Relaxed structures: RbPbI2Br

Hydrostatic pressure was applied to RbPbI2Br. The atoms and the lattice relaxed at each pressure.

RbPbI2Br (Pmmm), unstable to distortion according to a learned potential, relaxed in r2SCAN (VASP):
{"group": "Pmmm", "cell": {"a": 4.569, "b": 5.826, "c": 8.472}, "sites": [["Br", "1f", 0.5, 0.5, 0], ["I", "2q", 0, 0, 0.2742], ["Pb", "1b", 0.5, 0, 0], ["Rb", "1h", 0.5, 0.5, 0.5]]}

RbPbI2Br (Pmmm), unstable to distortion according to a learned potential, relaxed in PBEsol+D3(BJ) (VASP):
{"group": "Pmmm", "cell": {"a": 4.336, "b": 5.686, "c": 8.231}, "sites": [["Br", "1f", 0.5, 0.5, 0], ["I", "2q", 0, 0, 0.2818], ["Pb", "1b", 0.5, 0, 0], ["Rb", "1h", 0.5, 0.5, 0.5]]}

RbPbI2Br (Pmmm), unstable to distortion according to a learned potential, relaxed in revTPSS (VASP):
{"group": "Pmmm", "cell": {"a": 4.594, "b": 5.836, "c": 8.449}, "sites": [["Br", "1f", 0.5, 0.5, 0], ["I", "2q", 0, 0, 0.2728], ["Pb", "1b", 0.5, 0, 0], ["Rb", "1h", 0.5, 0.5, 0.5]]}

RbPbI2Br (Pmmm), unstable to distortion according to a learned potential, relaxed in optB88-vdW (SIESTA):
{"group": "Pmmm", "cell": {"a": 4.47, "b": 5.835, "c": 8.482}, "sites": [["Br", "1f", 0.5, 0.5, 0], ["I", "2q", 0, 0, 0.2817], ["Pb", "1b", 0.5, 0, 0], ["Rb", "1h", 0.5, 0.5, 0.5]]}

RbPbI2Br (Pmmm), at 1.5 GPa, relaxed in r2SCAN (VASP):
{"group": "Pmmm", "cell": {"a": 4.363, "b": 5.714, "c": 8.34}, "sites": [["Br", "1f", 0.5, 0.5, 0], ["I", "2q", 0, 0, 0.281], ["Pb", "1b", 0.5, 0, 0], ["Rb", "1h", 0.5, 0.5, 0.5]]}

RbPbI2Br (Pmmm), at 1.5 GPa, relaxed in PBEsol (GPAW):
{"group": "Pmmm", "cell": {"a": 4.284, "b": 5.659, "c": 8.207}, "sites": [["Br", "1f", 0.5, 0.5, 0], ["I", "2q", 0, 0, 0.2836], ["Pb", "1b", 0.5, 0, 0], ["Rb", "1h", 0.5, 0.5, 0.5]]}

RbPbI2Br (Pmmm), at 1.5 GPa, relaxed in revTPSS (VASP):
{"group": "Pmmm", "cell": {"a": 4.361, "b": 5.718, "c": 8.314}, "sites": [["Br", "1f", 0.5, 0.5, 0], ["I", "2q", 0, 0, 0.2808], ["Pb", "1b", 0.5, 0, 0], ["Rb", "1h", 0.5, 0.5, 0.5]]}

RbPbI2Br (Pmmm), at 1.5 GPa, relaxed in optB88-vdW (SIESTA):
{"group": "Pmmm", "cell": {"a": 4.287, "b": 5.732, "c": 8.385}, "sites": [["Br", "1f", 0.5, 0.5, 0], ["I", "2q", 0, 0, 0.2867], ["Pb", "1b", 0.5, 0, 0], ["Rb", "1h", 0.5, 0.5, 0.5]]}

RbPbI2Br (Pmmm), at 3 GPa, relaxed in r2SCAN (VASP):
{"group": "Pmmm", "cell": {"a": 4.209, "b": 5.632, "c": 8.26}, "sites": [["Br", "1f", 0.5, 0.5, 0], ["I", "2q", 0, 0, 0.2855], ["Pb", "1b", 0.5, 0, 0], ["Rb", "1h", 0.5, 0.5, 0.5]]}

RbPbI2Br (Pmmm), at 3 GPa, relaxed in PBEsol (GPAW):
{"group": "Pmmm", "cell": {"a": 4.127, "b": 5.579, "c": 8.148}, "sites": [["Br", "1f", 0.5, 0.5, 0], ["I", "2q", 0, 0, 0.2881], ["Pb", "1b", 0.5, 0, 0], ["Rb", "1h", 0.5, 0.5, 0.5]]}

RbPbI2Br (Pmmm), at 3 GPa, relaxed in revTPSS (VASP):
{"group": "Pmmm", "cell": {"a": 4.188, "b": 5.634, "c": 8.242}, "sites": [["Br", "1f", 0.5, 0.5, 0], ["I", "2q", 0, 0, 0.286], ["Pb", "1b", 0.5, 0, 0], ["Rb", "1h", 0.5, 0.5, 0.5]]}

RbPbI2Br (Pmmm), at 3 GPa, relaxed in optB88-vdW (SIESTA):
{"group": "Pmmm", "cell": {"a": 4.149, "b": 5.655, "c": 8.317}, "sites": [["Br", "1f", 0.5, 0.5, 0], ["I", "2q", 0, 0, 0.2901], ["Pb", "1b", 0.5, 0, 0], ["Rb", "1h", 0.5, 0.5, 0.5]]}

RbPbI2Br (Pmmm), at 6 GPa, relaxed in r2SCAN (VASP):
{"group": "Pmmm", "cell": {"a": 3.992, "b": 5.512, "c": 8.151}, "sites": [["Br", "1f", 0.5, 0.5, 0], ["I", "2q", 0, 0, 0.2913], ["Pb", "1b", 0.5, 0, 0], ["Rb", "1h", 0.5, 0.5, 0.5]]}

RbPbI2Br (Pmmm), at 6 GPa, relaxed in PBEsol (GPAW):
{"group": "Pmmm", "cell": {"a": 3.909, "b": 5.462, "c": 8.062}, "sites": [["Br", "1f", 0.5, 0.5, 0], ["I", "2q", 0, 0, 0.2938], ["Pb", "1b", 0.5, 0, 0], ["Rb", "1h", 0.5, 0.5, 0.5]]}

RbPbI2Br (Pmmm), at 6 GPa, relaxed in PBEsol+D3(BJ) (VASP):
{"group": "Pmmm", "cell": {"a": 3.823, "b": 5.421, "c": 8.024}, "sites": [["Br", "1f", 0.5, 0.5, 0], ["I", "2q", 0, 0, 0.2961], ["Pb", "1b", 0.5, 0, 0], ["Rb", "1h", 0.5, 0.5, 0.5]]}

RbPbI2Br (Pmmm), at 6 GPa, relaxed in revTPSS (VASP):
{"group": "Pmmm", "cell": {"a": 3.952, "b": 5.511, "c": 8.143}, "sites": [["Br", "1f", 0.5, 0.5, 0], ["I", "2q", 0, 0, 0.2923], ["Pb", "1b", 0.5, 0, 0], ["Rb", "1h", 0.5, 0.5, 0.5]]}

RbPbI2Br (Pmmm), at 6 GPa, relaxed in optB88-vdW (SIESTA):
{"group": "Pmmm", "cell": {"a": 3.95, "b": 5.538, "c": 8.213}, "sites": [["Br", "1f", 0.5, 0.5, 0], ["I", "2q", 0, 0, 0.2947], ["Pb", "1b", 0.5, 0, 0], ["Rb", "1h", 0.5, 0.5, 0.5]]}
